Relaxed structures: In2Al5As6Sb

One point defect at a time was put into In2Al5As6Sb: Al vacancy (site 2 of 5); As-on-Al antisite (site 2 of 5). The perfect cell has 42 atoms. Its lattice was held, and the atoms relaxed.

In2Al5As6Sb (Cm), relaxed in r2SCAN:
{"group": "Cm", "cell": {"a": 18.073, "b": 4.15, "c": 10.137, "beta": 112.14}, "sites": [["Al", "2a", 0.0021, 0, 0.9983], ["Al", "2a", 0.1439, 0, 0.4207], ["Al", "2a", 0.2127, 0.5, 0.1446], ["Al", "2a", 0.2883, 0, 0.8604], ["Al", "2a", 0.3462, 0.5, 0.5827], ["As", "2a", 0.006, 0, 0.2424], ["As", "2a", 0.0725, 0.5, 0.9761], ["As", "2a", 0.1549, 0, 0.6708], ["As", "2a", 0.212, 0.5, 0.3901], ["As", "2a", 0.2739, 0, 0.0934], ["As", "2a", 0.3586, 0.5, 0.835], ["In", "2a", 0.0818, 0.5, 0.7232], ["In", "2a", 0.4248, 0, 0.2702], ["Sb", "2a", 0.4223, 0, 0.542]]}

In2Al5As6Sb (Cm), relaxed in PBEsol:
{"group": "Cm", "cell": {"a": 18.012, "b": 4.146, "c": 10.114, "beta": 112.06}, "sites": [["Al", "2a", 0.0022, 0, 0.9979], ["Al", "2a", 0.1436, 0, 0.4201], ["Al", "2a", 0.213, 0.5, 0.1452], ["Al", "2a", 0.2885, 0, 0.8604], ["Al", "2a", 0.3463, 0.5, 0.5832], ["As", "2a", 0.0055, 0, 0.2421], ["As", "2a", 0.0727, 0.5, 0.976], ["As", "2a", 0.1548, 0, 0.6706], ["As", "2a", 0.212, 0.5, 0.3904], ["As", "2a", 0.2738, 0, 0.0934], ["As", "2a", 0.3587, 0.5, 0.8355], ["In", "2a", 0.0821, 0.5, 0.7233], ["In", "2a", 0.4245, 0, 0.2699], ["Sb", "2a", 0.4225, 0, 0.542]]}

A neutral Al vacancy (site 2 of 5) in In2Al5As6Sb (Cm), 42-atom cell, relaxed in r2SCAN:
41
Lattice="-3.8123 0 9.3929 -9.0364 -6.2249 0.0072 9.0364 -6.2249 -0.0072" pbc="T T T"
Al -0.011 -8.306 0.042
Al 8.973 -6.225 -0.007
Al -0.011 -4.143 0.042
As -1.413 -10.378 0.232
As -1.373 -6.225 0.23
As -1.413 -2.072 0.232
Al -5.731 -8.297 1.318
Al -5.731 -4.152 1.318
As -7.112 -6.225 1.54
As 1.953 -8.341 1.572
As 1.953 -4.109 1.572
In -2.637 -10.457 2.567
In -2.491 -6.225 2.609
In -2.637 -1.992 2.567
As 4.73 -6.225 2.91
As -4.031 -8.29 3.094
As -4.031 -4.16 3.094
Al 1.243 -8.297 3.895
Al -7.815 -6.225 3.903
Al 1.243 -4.153 3.895
Sb -0.393 -10.4 4.263
Sb -0.393 -2.049 4.263
Sb -0.324 -6.225 4.353
Al 4.245 -6.225 5.344
Al -4.789 -8.295 5.444
Al -4.789 -4.154 5.444
As 2.893 -8.307 5.728
As -6.15 -6.225 5.737
As 2.893 -4.143 5.728
In -1.413 -10.372 6.858
In -1.413 -2.077 6.858
In -1.345 -6.225 6.97
As -2.977 -8.287 7.128
As 6.03 -6.225 7.08
As -2.977 -4.163 7.128
Al 1.903 -8.239 8.033
Al 1.903 -4.211 8.033
Al -7.099 -6.225 8.051
As -8.39 -8.309 8.516
As -8.39 -4.141 8.516
As 0.617 -6.225 8.698

A neutral Al vacancy (site 2 of 5) in In2Al5As6Sb (Cm), 42-atom cell, relaxed in PBEsol:
41
Lattice="-3.7955 0 9.3747 -9.0059 -6.2186 0.0034 9.0059 -6.2186 -0.0034" pbc="T T T"
Al 0.012 -8.29 0.067
Al 0.012 -4.147 0.067
As -1.407 -10.36 0.239
As -1.366 -6.219 0.24
As -1.407 -2.078 0.239
Al -5.726 -8.305 1.319
Al -5.726 -4.132 1.319
As 2.027 -8.234 1.548
As -7.089 -6.219 1.518
As 2.027 -4.203 1.548
In -2.654 -10.468 2.56
In -2.479 -6.219 2.617
In -2.654 -1.97 2.56
As 4.614 -6.219 2.814
As -4.019 -8.284 3.094
As -4.019 -4.153 3.094
Al 1.251 -8.299 3.86
Al -7.786 -6.219 3.881
Al 1.251 -4.138 3.86
Sb -0.404 -10.388 4.245
Sb -0.404 -2.049 4.245
Sb -0.311 -6.219 4.358
Al 4.227 -6.219 5.292
Al -4.771 -8.291 5.445
Al -4.771 -4.146 5.445
As 2.876 -8.291 5.722
As -6.13 -6.219 5.726
As 2.876 -4.146 5.722
In -1.399 -10.364 6.845
In -1.399 -2.073 6.845
In -1.313 -6.219 6.975
As 6.008 -6.219 7.043
As -2.952 -8.275 7.125
As -2.952 -4.162 7.125
Al 1.889 -8.221 8.029
Al -7.074 -6.219 8.037
Al 1.889 -4.216 8.029
As -8.356 -8.303 8.503
As -8.356 -4.134 8.503
As 0.597 -6.219 8.776
Al 5.138 -6.219 9.359

A neutral As-on-Al antisite (site 2 of 5) in In2Al5As6Sb (Cm), 42-atom cell, relaxed in r2SCAN:
42
Lattice="-3.8123 0 9.3929 -9.0364 -6.2249 0.0072 9.0364 -6.2249 -0.0072" pbc="T T T"
Al -0.05 -8.317 0.017
Al 8.98 -6.225 0.016
Al -0.05 -4.133 0.017
As -1.413 -10.377 0.217
As -1.382 -6.225 0.218
As -1.413 -2.073 0.217
Al -5.737 -8.254 1.319
As 3.257 -6.225 1.286
Al -5.737 -4.195 1.319
As 1.85 -8.468 1.596
As -7.12 -6.225 1.556
As 1.85 -3.982 1.596
In -2.527 -10.345 2.59
In -2.504 -6.225 2.592
In -2.527 -2.105 2.59
As -4.044 -8.281 3.091
As 5.035 -6.225 3.107
As -4.044 -4.169 3.091
Al 1.174 -8.334 3.949
Al -7.849 -6.225 3.926
Al 1.174 -4.116 3.949
Sb -0.363 -10.393 4.325
Sb -0.319 -6.225 4.295
Sb -0.363 -2.057 4.325
Al -4.789 -8.286 5.439
Al 4.207 -6.225 5.444
Al -4.789 -4.164 5.439
As 2.898 -8.321 5.713
As -6.151 -6.225 5.728
As 2.898 -4.129 5.713
In -1.427 -6.225 6.837
In -1.434 -10.389 6.872
In -1.434 -2.061 6.872
As -2.989 -8.3 7.123
As 6.015 -6.225 7.117
As -2.989 -4.15 7.123
Al 1.948 -8.324 8.005
Al -7.093 -6.225 8.035
Al 1.948 -4.126 8.005
As 0.698 -6.225 8.393
As -8.403 -8.292 8.521
As -8.403 -4.158 8.521

A neutral As-on-Al antisite (site 2 of 5) in In2Al5As6Sb (Cm), 42-atom cell, relaxed in PBEsol:
42
Lattice="-3.7955 0 9.3747 -9.0059 -6.2186 0.0034 9.0059 -6.2186 -0.0034" pbc="T T T"
Al -0.054 -8.306 0.02
Al 8.947 -6.219 0.021
Al -0.054 -4.131 0.02
As -1.41 -10.367 0.218
As -1.382 -6.219 0.216
As -1.41 -2.071 0.218
Al -5.718 -8.249 1.313
As 3.243 -6.219 1.286
Al -5.718 -4.188 1.313
As -7.095 -6.219 1.543
As 1.852 -8.441 1.588
As 1.852 -3.996 1.588
In -2.523 -10.336 2.584
In -2.5 -6.219 2.584
In -2.523 -2.102 2.584
As -4.029 -8.273 3.086
As 5.018 -6.219 3.105
As -4.029 -4.164 3.086
Al 1.173 -8.321 3.941
Al -7.818 -6.219 3.909
Al 1.173 -4.116 3.941
Sb -0.361 -10.382 4.312
Sb -0.323 -6.219 4.289
Sb -0.361 -2.055 4.312
Al -4.768 -8.277 5.433
Al 4.198 -6.219 5.441
Al -4.768 -4.16 5.433
As 2.893 -8.311 5.705
As -6.127 -6.219 5.713
As 2.893 -4.126 5.705
In -1.419 -6.219 6.829
In -1.42 -10.379 6.859
In -1.42 -2.059 6.859
As -2.968 -8.293 7.111
As 6.008 -6.219 7.107
As -2.968 -4.144 7.111
Al 1.94 -8.315 7.99
Al -7.07 -6.219 8.012
Al 1.94 -4.122 7.99
As 0.692 -6.219 8.388
As -8.37 -8.284 8.502
As -8.37 -4.153 8.502
